Trigonal Mg2Zn3S4Te from first principles

The starting structure is that of ZnS (R3m), with 2/5 of the Zn replaced by Mg and 1/5 of the S replaced by Te in one ordered arrangement.

We optimised the atoms and lattice with plane-wave r2SCAN in VASP, keeping the symmetry. We then ran the hybrid HSE06 (VASP) on the result. For comparison we relaxed it with PBEsol (VASP).

Computing times, on virtual CPUs of a shared Intel Xeon server
Method | k-points | One run
r2SCAN (VASP) | 7×7×7 | 4.8 min on 4 CPUs
PBEsol (VASP) | 7×7×7 | 3.3 min on 1 CPU
TASK (VASP) | 7×7×7 | 7.1 min on 2 CPUs
M08-SO (VASP) | 4×4×4 | 9.5 min on 16 CPUs
HSE06 (VASP) | 4×4×4 | 6.7 min on 16 CPUs
One run is the wall time to compute the 10-atom cell from scratch, at fixed geometry with those k-points, plus any analysis of its bands, orbitals and charges, which differs between methods.

Spin-orbit coupling is left out of the properties listed below, though the crystal holds Te. The formation energy's elemental references include the S8 molecule. Optical values are for the mean permittivity over polarisations, from direct transitions, broadened by 0.1 eV or more, and lack excitons, local fields and phonons. They have a k-mesh of their own (10×10×10), which can leave them a few per cent off. For HSE06 they come from the transitions of r2SCAN, all moved by the difference between the direct gaps, which can jump by a few tenths of an eV where that gap changes its k-point or its bands. The onset of absorption is not the band gap. In tests on known crystals, it was typically 23% too low in PBEsol and 8% too low in r2SCAN, but 9% too high with the hybrid HSE06.

Property | r2SCAN | HSE06 | PBEsol
Band gap (eV) | 0.69 | 1.16 | 0.09
Formation energy (eV/atom) | −1.048 | n/a | −0.858
Volume per atom (Å³) | 22.55 | n/a | 22.23
Onset of strong absorption (10 per μm), in eV | 3.85 | 4.20 | 3.28

In r2SCAN the gap is direct; the valence edge is mainly Te p; the conduction edge is mainly Zn s and S s. M08-SO typically makes a semiconductor's gap 1.7 eV too wide. The hybrid M08-SO in the program VASP disagrees on the band gap, giving 2.88 eV. TASK in the program VASP disagrees on the band gap, giving 1.66 eV. mBJ in the program VASP has no result, as it failed a test of convergence.

At 0 K, PBEsol finds no imaginary vibration at the zone centre.

data_Mg2Zn3S4Te
_symmetry_space_group_name_H-M 'R3m'
_symmetry_Int_Tables_number 160
_cell_length_a 3.972
_cell_length_b 3.972
_cell_length_c 49.495
_cell_angle_alpha 90
_cell_angle_beta 90
_cell_angle_gamma 120
loop_
_atom_site_label
_atom_site_fract_x
_atom_site_fract_y
_atom_site_fract_z
Mg1 0 0 0.7412
Mg2 0 0 0.9915
S1 0 0 0.0911
S2 0 0 0.4858
S3 0 0 0.2139
S4 0 0 0.9422
Zn1 0 0 0.1383
Zn2 0 0 0.533
Zn3 0 0 0.261
Te1 0 0 0.6854